Orthorhombic Ta2NbW9 from first principles

This crystal was derived from VW3 (Fm-3m) by replacing 33.3% of the V by Nb in an ordered pattern, then replacing V by Ta.

We optimised the atoms and lattice with plane-wave r2SCAN, keeping the symmetry. For comparison we relaxed it with the machine-learned potential PET-MAD-S 1.6.

Computing times, on virtual CPUs of a shared AMD EPYC server
Method | k-points | One run
r2SCAN | 8×8×8 | 3.2 min on 1 CPU
r2SCAN+SOC | 8×8×8 | 2 min on 8 CPUs
PET-MAD-S 1.6 | n/a | under 1 s on 1 CPU
One run is the wall time to compute the 12-atom cell from scratch, at fixed geometry with those k-points, plus any analysis of its bands, orbitals and charges, which differs between methods.

The density of states is a broadened average over interpolated bands, and can be 20% or more from the value at the Fermi level itself.

The crystal is orthorhombic (Immm). Its primitive cell in extended XYZ format, in Å:
12
Lattice="0 0 4.5197 -6.3908 0 0 3.1954 -6.7749 2.2598" pbc="T T T"
Nb 0 0 0
Ta -3.195 -2.256 2.26
Ta 0 -4.519 4.52
W 0 -2.267 2.26
W -3.195 -4.508 4.52
W -3.195 0 0
W -1.6 -4.519 2.26
W -1.594 0 2.26
W -4.795 -2.256 4.52
W -4.797 0 2.26
W -1.596 -2.256 4.52
W 1.6 -4.519 2.26

Property | Method and value
Formation energy (eV/atom) | r2SCAN gives −0.081, PET-MAD-S 1.6 gives −0.058
Volume per atom (Å³) | r2SCAN gives 16.31, PET-MAD-S 1.6 gives 16.39
Bulk modulus (GPa) | r2SCAN gives 288, PET-MAD-S 1.6 gives 208
Density of states within 0.4 eV of E_F (states/eV per atom) | r2SCAN gives 0.39
Shear modulus (GPa) | r2SCAN gives 126, PET-MAD-S 1.6 gives 105
Debye temperature from elasticity (K) | r2SCAN gives 348, PET-MAD-S 1.6 gives 318

It has no band gap in r2SCAN.

At 0 K, PBEsol in a DFT program finds no imaginary vibration at the zone centre.